Hexagonal Al2PI from first principles

Al2PI was modelled from In2AsBr (P-6m2; itself made from GaSe by substitution) by replacing As by P, then replacing In by Al, then replacing Br by I.

VASP relaxed the cell in rev-vdW-DF2, with PBE PAW potentials (Al, P, I), a 370 eV cutoff, Gaussian smearing of 0.1 eV.

Computing times, on virtual CPUs of a shared server
Method | k-points | One run
rev-vdW-DF2 (VASP) | 11×11×2 | not given
r2SCAN (GPAW) | 11×11×2 | 2.9 min on 2 CPUs
HSE06 (VASP) | 6×6×1 | not given
One run is the wall time to compute the 8-atom cell from scratch, at fixed geometry with those k-points, plus any analysis of its bands, orbitals and charges, which differs between methods.

A machine-learned potential finds that this structure, once disturbed, distorts and gains at least 159 meV per atom. The density of states is a broadened average over interpolated bands, and can be 20% or more from the value at the Fermi level itself. The formation energy's elemental references include the I2 molecule and orthorhombic P.

Hexagonal, P-6m2 (No. 187), with a = 3.865 Å, c = 16.718 Å
P 2i (2/3, 1/3, 0.4257)
I 2g (0, 0, 0.2193)
Al 2i (2/3, 1/3, 0.0809), 2g (0, 0, 0.3788)

Method | Formation energy (eV/atom) | Volume per atom (Å³) | Density of states at E_F (states/eV per atom)
rev-vdW-DF2 | −0.163 | 27.03 | 0.37

It has no band gap in rev-vdW-DF2.